Relaxed structures: Zr2CN

One point defect at a time was put into Zr2CN: C vacancy; C-on-N antisite. The perfect cell has 32 atoms. Its lattice was held, and the atoms relaxed.

A neutral C vacancy in Zr2CN (P4/mmm), 32-atom cell, relaxed in PBEsol:
{"group": "I4/mmm", "cell": {"a": 9.225, "c": 9.217}, "sites": [["C", "2b", 0, 0, 0.5], ["C", "4c", 0, 0.5, 0], ["C", "8h", 0.248, 0.248, 0], ["N", "16n", 0, 0.2486, 0.2489], ["Zr", "4d", 0, 0.5, 0.25], ["Zr", "4e", 0, 0, 0.2597], ["Zr", "8f", 0.25, 0.25, 0.25], ["Zr", "8i", 0, 0.2584, 0], ["Zr", "8j", 0, 0.2494, 0.5]]}

A neutral C-on-N antisite in Zr2CN (P4/mmm), 32-atom cell, relaxed in PBEsol:
{"group": "I4/mmm", "cell": {"a": 9.225, "c": 9.217}, "sites": [["C", "2a", 0, 0, 0], ["C", "16n", 0, 0.2507, 0.251], ["N", "2b", 0, 0, 0.5], ["N", "4c", 0, 0.5, 0], ["N", "8h", 0.2492, 0.2492, 0.5], ["Zr", "4d", 0, 0.5, 0.25], ["Zr", "4e", 0, 0, 0.2498], ["Zr", "8f", 0.25, 0.25, 0.25], ["Zr", "8i", 0, 0.2487, 0], ["Zr", "8j", 0, 0.2504, 0.5]]}
